Relaxed structures from a DFT study of Ir on Ga's site in ZnInGaO4 (R3m)

They can include metastable forms and reference structures, such as a clean host or a free molecule. Learned potentials proposed many of the starting structures, and made any amorphous part.

A periodic cell (Ga8In9IrO36Zn9, charge +1, net moment 3 μB), relaxed in DD-RSH-CAM:
63
Lattice="-4.966 -8.6013 0 4.966 -8.6013 0 -1.6553 -4.7785 8.5883" pbc="T T T"
O -0.012 -15.293 0.563
O -1.668 -12.434 0.563
O 1.677 -12.426 0.564
O -3.315 -9.564 0.572
O 0 -9.552 0.569
O 3.303 -9.566 0.579
O -1.655 -6.696 0.583
O 1.643 -6.693 0.565
O -0.008 -3.821 0.59
O 0.004 -17.197 2.509
Ga -0.038 -15.308 2.53
O 1.631 -14.398 2.498
O -1.669 -14.345 2.505
Ga -1.679 -12.447 2.529
Ir 1.75 -12.394 2.526
O -3.298 -11.473 2.522
O -0.052 -11.46 2.473
O 3.389 -11.415 2.531
Ga -3.308 -9.561 2.527
Ga -0.006 -9.537 2.525
Ga 3.316 -9.484 2.536
O -1.656 -8.609 2.52
O 1.652 -8.595 2.512
Ga -1.636 -6.716 2.531
Ga 1.648 -6.694 2.529
O 0.005 -5.743 2.518
Ga 0.067 -3.853 2.541
O -1.661 -18.169 4.476
O -3.312 -15.296 4.48
O -0.007 -15.291 4.475
O -4.979 -12.422 4.478
O -1.646 -12.43 4.475
O 1.663 -12.43 4.474
O -3.319 -9.562 4.469
O 0.005 -9.577 4.466
O -1.664 -6.685 4.468
In -0.004 -17.204 5.523
In -1.66 -14.338 5.537
In -3.307 -11.469 5.529
In -1.656 -8.609 5.51
In 1.649 -8.604 5.534
In -0.002 -5.739 5.536
In 1.653 -14.363 5.553
In -0.029 -11.456 5.569
In 3.334 -11.456 5.598
O -1.655 -16.253 6.59
O -3.317 -13.376 6.584
O 0.014 -13.375 6.577
O -4.958 -10.503 6.599
O -1.672 -10.502 6.592
O 1.65 -10.525 6.581
O -3.312 -7.658 6.576
O -0.014 -7.652 6.578
O -1.669 -4.778 6.587
Zn -3.251 -7.616 8.523
Zn -1.7 -16.226 8.568
Zn -3.317 -13.384 8.572
Zn -0.005 -13.376 8.572
Zn -4.965 -10.566 8.57
Zn -1.663 -10.514 8.578
Zn 1.638 -10.519 8.577
Zn -0.002 -7.648 8.566
Zn -1.655 -4.782 8.582

A periodic cell (Ga8In9IrO36Zn9, net moment 2 μB), relaxed in DD-RSH-CAM:
63
Lattice="-4.966 -8.6013 0 4.966 -8.6013 0 -1.6553 -4.7785 8.5883" pbc="T T T"
Zn -0.01 -11.466 0.018
Zn -3.315 -5.768 -0.001
Zn -1.641 -2.856 0.005
O 1.672 -12.447 0.509
O 3.3 -9.53 0.549
O -0.032 -15.303 0.551
O -1.676 -12.436 0.556
O -3.304 -9.56 0.576
O 0.001 -9.537 0.553
O -1.637 -6.702 0.565
O 1.647 -6.685 0.569
O 0.014 -3.832 0.566
O -0.087 -11.418 2.44
O 0 -17.205 2.508
Ga -0.04 -15.322 2.527
O 1.629 -14.481 2.455
O -1.664 -14.341 2.513
Ga -1.672 -12.426 2.521
O -3.306 -11.468 2.522
O 3.413 -11.376 2.457
Ga -3.307 -9.559 2.53
Ga -0.007 -9.544 2.52
Ga 3.314 -9.511 2.526
O -1.651 -8.608 2.521
O 1.654 -8.592 2.512
Ga -1.639 -6.719 2.524
Ga 1.646 -6.685 2.527
O -0.003 -5.735 2.518
Ga 0.026 -3.824 2.523
Ir 1.706 -12.465 2.557
O -1.658 -18.154 4.488
O -3.31 -15.292 4.475
O -0.006 -15.295 4.488
O -4.973 -12.423 4.472
O -1.644 -12.43 4.475
O -3.314 -9.553 4.474
O 0.011 -9.564 4.477
O -1.658 -6.689 4.474
O 1.676 -12.441 4.561
In -0.005 -17.203 5.549
In -1.659 -14.338 5.541
In -3.308 -11.47 5.522
In -1.652 -8.604 5.527
In 1.655 -8.601 5.541
In -0.002 -5.734 5.524
In 1.655 -14.36 5.584
In -0.013 -11.462 5.564
In 3.331 -11.458 5.578
O -1.662 -16.244 6.598
O -3.319 -13.375 6.575
O -0.008 -13.377 6.591
O -4.953 -10.516 6.593
O -1.663 -10.508 6.585
O 1.649 -10.512 6.59
O -3.304 -7.655 6.595
O -0.006 -7.641 6.578
O -1.644 -4.786 6.595
Zn -3.31 -13.383 8.562
Zn -0.008 -13.369 8.576
Zn -1.658 -10.511 8.575
Zn 1.643 -10.513 8.576
Zn -0.002 -7.644 8.566
Zn -1.654 -4.784 8.58

A periodic cell (Ga8In9IrO36Zn9, charge -1, net moment 1 μB), relaxed in DD-RSH-CAM:
63
Lattice="-4.966 -8.6013 0 4.966 -8.6013 0 -1.6553 -4.7785 8.5883" pbc="T T T"
Zn -1.658 -8.599 0.012
Zn 1.652 -2.869 0.008
Zn 0.028 -11.486 0.182
O -0.074 -15.306 0.507
O -1.691 -12.472 0.528
O 1.794 -12.534 0.55
O 0.019 -9.506 0.53
O 3.276 -9.511 0.517
O 1.631 -6.68 0.54
O -3.325 -9.553 0.574
O -1.648 -6.686 0.555
O -0.002 -3.835 0.555
O -0.24 -11.33 2.439
O -0.022 -17.183 2.499
Ga -0.108 -15.317 2.538
O 1.522 -14.581 2.503
O -1.704 -14.336 2.513
Ir 2.156 -12.655 2.515
Ga -1.694 -12.407 2.514
O -3.342 -11.469 2.505
O 3.513 -11.21 2.528
Ga -3.321 -9.55 2.531
Ga -0.043 -9.528 2.514
Ga 3.284 -9.431 2.543
O -1.68 -8.564 2.505
O 1.631 -8.561 2.514
Ga 1.64 -6.684 2.535
Ga -1.679 -6.632 2.524
O 0.041 -5.76 2.528
Ga -0.017 -3.843 2.526
O -1.673 -18.097 4.532
O -3.298 -15.301 4.526
O -0.068 -15.318 4.53
O -1.669 -12.457 4.486
O 1.788 -12.521 4.463
O -4.953 -12.437 4.487
O -3.329 -9.552 4.473
O 0.018 -9.532 4.484
O -1.645 -6.699 4.483
In 0.01 -11.477 5.419
In 1.657 -14.372 5.528
In -3.305 -11.476 5.523
In 3.337 -11.463 5.545
In -1.651 -8.607 5.516
In 0.001 -5.74 5.537
In -0.02 -17.198 5.587
In -1.665 -14.352 5.605
In 1.66 -8.59 5.604
O 0.023 -13.344 6.537
O 1.633 -10.557 6.536
O -3.322 -13.372 6.607
O -4.959 -10.528 6.588
O -1.653 -10.515 6.55
O -3.301 -7.652 6.586
O -0.018 -7.645 6.604
O -1.641 -4.791 6.586
O -1.648 -16.256 6.708
Zn -0.01 -13.34 8.529
Zn -1.668 -10.511 8.543
Zn 1.612 -10.53 8.529
Zn 3.293 -13.382 8.563
Zn -4.996 -10.604 8.577
Zn -3.26 -7.595 8.564

A periodic cell (Ga8In9IrO36Zn9, charge -2), relaxed in DD-RSH-CAM:
63
Lattice="-4.966 -8.6013 0 4.966 -8.6013 0 -1.6553 -4.7785 8.5883" pbc="T T T"
Zn -3.315 -11.47 0.018
Zn -1.659 -8.6 0.019
Zn -3.332 -5.803 0.004
Zn -1.607 -2.812 0.01
Zn 0.073 -11.513 0.179
O 1.8 -12.509 0.437
O -0.076 -15.299 0.485
O -1.679 -12.463 0.527
O 0.019 -9.521 0.526
O 3.277 -9.481 0.481
O -1.633 -6.691 0.523
O 1.641 -6.685 0.515
O 0.013 -3.848 0.52
O -3.329 -9.549 0.562
O -0.03 -17.187 2.488
Ga -0.125 -15.327 2.53
O 1.495 -14.631 2.483
O -1.704 -14.334 2.501
Ir 2.152 -12.713 2.489
Ga -1.712 -12.395 2.505
O -3.372 -11.472 2.487
O -0.221 -11.343 2.474
O 3.485 -11.183 2.454
Ga -3.326 -9.55 2.524
Ga -0.055 -9.526 2.505
Ga 3.278 -9.433 2.53
O 1.628 -8.563 2.503
O -1.684 -8.549 2.487
Ga 1.656 -6.692 2.52
Ga -1.681 -6.548 2.51
O 0.082 -5.783 2.522
Ga -0.138 -3.875 2.508
O -1.667 -18.093 4.528
O -3.288 -15.307 4.521
O -0.071 -15.322 4.531
O -1.683 -12.463 4.47
O 1.798 -12.508 4.518
O -4.952 -12.44 4.479
O -3.332 -9.546 4.469
O 0.018 -9.519 4.472
O -1.632 -6.7 4.482
In 0.027 -11.486 5.367
In 1.666 -14.364 5.52
In -3.305 -11.476 5.506
In 3.338 -11.469 5.527
In -1.647 -8.607 5.511
In 0.008 -5.74 5.527
In -0.016 -17.196 5.61
In -1.664 -14.354 5.6
In 1.665 -8.591 5.599
O 0.007 -13.346 6.529
O -1.644 -10.522 6.525
O 1.628 -10.54 6.532
O -3.315 -13.374 6.603
O -4.959 -10.539 6.573
O -3.286 -7.639 6.574
O -0.007 -7.647 6.603
O -1.616 -4.802 6.589
O -1.654 -16.252 6.7
Zn -0.015 -13.342 8.51
Zn -1.665 -10.51 8.523
Zn 1.615 -10.523 8.514
Zn 3.296 -13.372 8.551

A periodic cell (Ga8In9IrO36Zn9, charge +1, net moment 3 μB), relaxed in HSE06:
63
Lattice="-4.966 -8.6013 0 4.966 -8.6013 0 -1.6553 -4.7785 8.5883" pbc="T T T"
O 1.669 -12.445 0.55
O 0.003 -15.278 0.57
O -1.659 -12.425 0.559
O -3.306 -9.548 0.562
O 0.003 -9.541 0.553
O 3.304 -9.544 0.553
O -1.66 -6.682 0.58
O 1.652 -6.675 0.554
O 0.005 -3.818 0.573
O -0.004 -17.213 2.509
Ga -0.065 -15.335 2.534
O 1.647 -14.444 2.533
O -1.664 -14.335 2.512
Ir 1.677 -12.533 2.524
Ga -1.672 -12.429 2.522
O -3.304 -11.465 2.521
O -0.027 -11.431 2.47
O 3.347 -11.417 2.497
Ga -3.306 -9.558 2.523
Ga 0.01 -9.527 2.526
Ga 3.303 -9.517 2.527
O -1.645 -8.613 2.523
O 1.655 -8.583 2.505
Ga -1.594 -6.735 2.538
Ga 1.654 -6.68 2.526
O 0.009 -5.733 2.518
Ga 0.028 -3.826 2.528
O -1.661 -18.152 4.476
O -3.307 -15.286 4.481
O 0.007 -15.279 4.477
O -4.976 -12.419 4.469
O -1.633 -12.418 4.466
O 1.664 -12.43 4.479
O 0.012 -9.563 4.476
O -3.31 -9.546 4.47
O -1.664 -6.677 4.48
In -0.001 -17.197 5.529
In -1.656 -14.328 5.541
In -3.303 -11.463 5.512
In -1.652 -8.602 5.534
In 1.655 -8.595 5.545
In 0.003 -5.729 5.543
In 1.656 -14.361 5.606
In -0.022 -11.451 5.574
In 3.332 -11.453 5.558
O -1.648 -16.243 6.6
O -3.312 -13.362 6.589
O 0.007 -13.369 6.593
O -4.955 -10.504 6.584
O -1.673 -10.503 6.601
O 1.659 -10.525 6.588
O -3.315 -7.659 6.609
O -0.007 -7.642 6.595
O -1.661 -4.766 6.599
Zn -4.962 -10.582 8.518
Zn -1.692 -16.219 8.565
Zn -3.309 -13.375 8.562
Zn -0.004 -13.359 8.574
Zn -1.659 -10.503 8.573
Zn 1.65 -10.508 8.567
Zn -3.267 -7.62 8.567
Zn 0.001 -7.637 8.569
Zn -1.652 -4.776 8.579

A periodic cell (Ga8In9IrO36Zn9, charge +1, net moment 3 μB), relaxed in DD-RSH-CAM:
63
Lattice="-4.966 -8.6013 0 4.966 -8.6013 0 -1.6553 -4.7785 8.5883" pbc="T T T"
O 0.005 -15.28 0.579
O -1.66 -12.426 0.569
O 1.668 -12.441 0.564
O -3.307 -9.549 0.572
O 0.003 -9.541 0.563
O 3.306 -9.545 0.563
O -1.661 -6.683 0.59
O 1.652 -6.677 0.565
O 0.005 -3.819 0.583
O -0.003 -17.21 2.509
Ga -0.061 -15.333 2.536
O 1.648 -14.431 2.531
O -1.663 -14.337 2.512
Ir 1.676 -12.523 2.526
Ga -1.676 -12.43 2.525
O -3.305 -11.465 2.52
O -0.034 -11.429 2.473
O 3.352 -11.417 2.498
Ga -3.307 -9.558 2.527
Ga 0.007 -9.526 2.529
Ga 3.305 -9.517 2.53
O -1.646 -8.611 2.522
O 1.656 -8.585 2.505
Ga -1.596 -6.734 2.54
Ga 1.655 -6.683 2.529
O 0.009 -5.735 2.518
Ga 0.031 -3.827 2.531
O -1.659 -18.153 4.476
O -3.307 -15.287 4.48
O 0.007 -15.281 4.475
O -4.974 -12.419 4.468
O -1.636 -12.418 4.466
O 1.664 -12.428 4.474
O 0.01 -9.562 4.475
O -3.31 -9.547 4.469
O -1.663 -6.68 4.478
In 0 -17.199 5.523
In -1.656 -14.329 5.534
In -3.304 -11.464 5.51
In -1.653 -8.603 5.529
In 1.655 -8.596 5.537
In 0.003 -5.73 5.536
In 1.656 -14.362 5.598
In 3.334 -11.453 5.554
In -0.025 -11.45 5.569
O -1.649 -16.243 6.59
O -3.312 -13.364 6.578
O 0.008 -13.368 6.581
O -4.956 -10.505 6.576
O -1.673 -10.503 6.592
O 1.658 -10.527 6.577
O -3.315 -7.657 6.599
O -0.006 -7.642 6.584
O -1.662 -4.767 6.587
Zn -4.962 -10.579 8.523
Zn -1.695 -16.218 8.568
Zn -6.618 -13.378 8.582
Zn -3.309 -13.376 8.566
Zn -0.003 -13.361 8.577
Zn -1.658 -10.505 8.578
Zn 1.65 -10.51 8.572
Zn -3.264 -7.619 8.57
Zn 0.001 -7.638 8.572
